Relaxed structures: AuAl2

In AuAl2, one Al atom in 32 was replaced by Na or Zr. All runs used one cell of 48 atoms, in which the atoms and the lattice relaxed.

Na substituting for Al in AuAl2 (Fm-3m), 1 in 32, relaxed in r2SCAN:
{"group": "I-43m", "cell": {"a": 12.059}, "sites": [["Al", "6b", 0, 0, 0.5], ["Al", "8c", 0.2464, 0.2464, 0.7536], ["Al", "12d", 0, 0.25, 0.5], ["Al", "12e", 0, 0, 0.2521], ["Al", "24g", 0.0005, 0.2495, 0.7505], ["Au", "8c", 0.1306, 0.1306, 0.1306], ["Au", "24g", 0.124, 0.3749, 0.3749], ["Na", "2a", 0, 0, 0]]}

Na substituting for Al in AuAl2 (Fm-3m), 1 in 32, relaxed in PBEsol:
{"group": "I-43m", "cell": {"a": 12.042}, "sites": [["Al", "6b", 0, 0, 0.5], ["Al", "8c", 0.2462, 0.2462, 0.7538], ["Al", "12d", 0, 0.25, 0.5], ["Al", "12e", 0, 0, 0.2512], ["Al", "24g", 0.0004, 0.2498, 0.7502], ["Au", "8c", 0.1309, 0.1309, 0.1309], ["Au", "24g", 0.124, 0.375, 0.375], ["Na", "2a", 0, 0, 0]]}

Na substituting for Al in AuAl2 (Fm-3m), 1 in 32, relaxed in r2SCAN+SOC:
{"group": "I-43m", "cell": {"a": 12.025}, "sites": [["Al", "6b", 0, 0, 0.5], ["Al", "8c", 0.2466, 0.2466, 0.7534], ["Al", "12d", 0, 0.25, 0.5], ["Al", "12e", 0, 0, 0.2519], ["Al", "24g", 0.0003, 0.2496, 0.7504], ["Au", "8c", 0.1306, 0.1306, 0.1306], ["Au", "24g", 0.1241, 0.3749, 0.3749], ["Na", "2a", 0, 0, 0]]}

Na substituting for Al in AuAl2 (Fm-3m), 1 in 32, relaxed in HSE06:
{"group": "I-43m", "cell": {"a": 12.073}, "sites": [["Al", "6b", 0, 0, 0.5], ["Al", "8c", 0.246, 0.246, 0.754], ["Al", "12d", 0, 0.25, 0.5], ["Al", "12e", 0, 0, 0.2524], ["Al", "24g", 0.0007, 0.2494, 0.7506], ["Au", "8c", 0.1306, 0.1306, 0.1306], ["Au", "24g", 0.1238, 0.3747, 0.3747], ["Na", "2a", 0, 0, 0]]}

Zr substituting for Al in AuAl2 (Fm-3m), 1 in 32, relaxed in r2SCAN:
{"group": "I-43m", "cell": {"a": 12.069}, "sites": [["Al", "6b", 0, 0, 0.5], ["Al", "8c", 0.2466, 0.2466, 0.7534], ["Al", "12d", 0, 0.25, 0.5], ["Al", "12e", 0, 0, 0.2534], ["Al", "24g", 0.0001, 0.2507, 0.2507], ["Au", "8c", 0.1292, 0.1292, 0.1292], ["Au", "24g", 0.1243, 0.3756, 0.3756], ["Zr", "2a", 0, 0, 0]]}

Zr substituting for Al in AuAl2 (Fm-3m), 1 in 32, relaxed in PBEsol:
{"group": "I-43m", "cell": {"a": 12.049}, "sites": [["Al", "6b", 0, 0, 0.5], ["Al", "8c", 0.2466, 0.2466, 0.7534], ["Al", "12d", 0, 0.25, 0.5], ["Al", "12e", 0, 0, 0.2525], ["Al", "24g", 0, 0.2508, 0.2508], ["Au", "8c", 0.1291, 0.1291, 0.1291], ["Au", "24g", 0.1243, 0.3756, 0.3756], ["Zr", "2a", 0, 0, 0]]}

Zr substituting for Al in AuAl2 (Fm-3m), 1 in 32, relaxed in r2SCAN+SOC:
{"group": "I-43m", "cell": {"a": 12.035}, "sites": [["Al", "6b", 0, 0, 0.5], ["Al", "8c", 0.2468, 0.2468, 0.7532], ["Al", "12d", 0, 0.25, 0.5], ["Al", "12e", 0, 0, 0.2536], ["Al", "24g", 0.0002, 0.2507, 0.2507], ["Au", "8c", 0.129, 0.129, 0.129], ["Au", "24g", 0.1243, 0.3756, 0.3756], ["Zr", "2a", 0, 0, 0]]}

Zr substituting for Al in AuAl2 (Fm-3m), 1 in 32, relaxed in HSE06:
{"group": "I-43m", "cell": {"a": 12.078}, "sites": [["Al", "6b", 0, 0, 0.5], ["Al", "8c", 0.2464, 0.2464, 0.7536], ["Al", "12d", 0, 0.25, 0.5], ["Al", "12e", 0, 0, 0.2528], ["Al", "24g", 0.0002, 0.2508, 0.7492], ["Au", "8c", 0.1292, 0.1292, 0.1292], ["Au", "24g", 0.1242, 0.3756, 0.3756], ["Zr", "2a", 0, 0, 0]]}
